Relaxed structures: PtPd5Ge2Si

In PtPd5Ge2Si, every Pt atom was replaced by Co or Ni. Each began in the structure of PtPd5Ge2Si, and the atoms and the lattice relaxed within its symmetry.

NiPd5Ge2Si (Pm), held on the lattice of PtPd5Ge2Si, relaxed in PBE (VASP):
{"group": "Pm", "cell": {"a": 6.641, "b": 3.538, "c": 6.684, "beta": 119.24}, "sites": [["Ge", "1a", 0.326, 0, 0.6677], ["Ge", "1b", 0.9981, 0.5, 0.0024], ["Ni", "1b", 0.4359, 0.5, 0.3665], ["Pd", "1a", 0.0075, 0, 0.2741], ["Pd", "1a", 0.2654, 0, 0.005], ["Pd", "1a", 0.715, 0, 0.7244], ["Pd", "1b", 0.6167, 0.5, 0.0326], ["Pd", "1b", 0.9721, 0.5, 0.5933], ["Si", "1a", 0.6632, 0, 0.334]]}
